Relaxed structures: In2GaN3

Biaxial strain was applied to In2GaN3 in the (010) plane. Positive strain is tensile. Indices refer to the conventional cell of the ordered crystal (Cm). The atoms and the rest of the lattice relaxed, so that the only stress is the imposed one.

In2GaN3 (Cm), -0.5% biaxial strain in the (010) plane, relaxed in PBEsol (VASP):
{"group": "Cm", "cell": {"a": 12.546, "b": 3.418, "c": 8.068, "beta": 104.81}, "sites": [["Ga", "2a", 0.0516, 0, 0.6153], ["Ga", "2a", 0.4487, 0, 0.8828], ["In", "2a", 0.1081, 0, 0.2217], ["In", "2a", 0.2227, 0.5, 0.9371], ["In", "2a", 0.2776, 0.5, 0.5618], ["In", "2a", 0.3928, 0, 0.278], ["N", "2a", 0.0109, 0.5, 0.1286], ["N", "2a", 0.0623, 0.5, 0.7501], ["N", "2a", 0.1711, 0, 0.4975], ["N", "2a", 0.2376, 0, 0.0971], ["N", "2a", 0.3643, 0.5, 0.8283], ["N", "2a", 0.4123, 0.5, 0.4416]]}

In2GaN3 (Cm), -1% biaxial strain in the (010) plane, relaxed in PBEsol (VASP):
{"group": "Cm", "cell": {"a": 12.483, "b": 3.433, "c": 8.027, "beta": 104.81}, "sites": [["Ga", "2a", 0.0516, 0, 0.6157], ["Ga", "2a", 0.4486, 0, 0.8827], ["In", "2a", 0.1077, 0, 0.2216], ["In", "2a", 0.2227, 0.5, 0.9375], ["In", "2a", 0.2773, 0.5, 0.5618], ["In", "2a", 0.3927, 0, 0.2785], ["N", "2a", 0.0114, 0.5, 0.129], ["N", "2a", 0.0622, 0.5, 0.7492], ["N", "2a", 0.1715, 0, 0.498], ["N", "2a", 0.2374, 0, 0.0963], ["N", "2a", 0.3648, 0.5, 0.8289], ["N", "2a", 0.4122, 0.5, 0.4408]]}

In2GaN3 (Cm), -1.5% biaxial strain in the (010) plane, relaxed in PBEsol (VASP):
{"group": "Cm", "cell": {"a": 12.42, "b": 3.449, "c": 7.987, "beta": 104.81}, "sites": [["Ga", "2a", 0.0516, 0, 0.616], ["Ga", "2a", 0.4484, 0, 0.8825], ["In", "2a", 0.1072, 0, 0.2216], ["In", "2a", 0.2227, 0.5, 0.9379], ["In", "2a", 0.277, 0.5, 0.5618], ["In", "2a", 0.3926, 0, 0.279], ["N", "2a", 0.0119, 0.5, 0.1294], ["N", "2a", 0.062, 0.5, 0.7483], ["N", "2a", 0.1721, 0, 0.4986], ["N", "2a", 0.2372, 0, 0.0953], ["N", "2a", 0.3654, 0.5, 0.8295], ["N", "2a", 0.412, 0.5, 0.44]]}

In2GaN3 (Cm), -1.5% biaxial strain in the (010) plane, other dimensions held, relaxed in PBEsol (VASP):
{"group": "Cm", "cell": {"a": 12.42, "b": 3.404, "c": 7.987, "beta": 104.81}, "sites": [["Ga", "2a", 0.0516, 0, 0.616], ["Ga", "2a", 0.4485, 0, 0.8825], ["In", "2a", 0.1079, 0, 0.2221], ["In", "2a", 0.2226, 0.5, 0.9369], ["In", "2a", 0.2774, 0.5, 0.5616], ["In", "2a", 0.3928, 0, 0.2782], ["N", "2a", 0.0113, 0.5, 0.1286], ["N", "2a", 0.0621, 0.5, 0.7493], ["N", "2a", 0.1713, 0, 0.4982], ["N", "2a", 0.2375, 0, 0.0965], ["N", "2a", 0.3648, 0.5, 0.8288], ["N", "2a", 0.4122, 0.5, 0.4412]]}
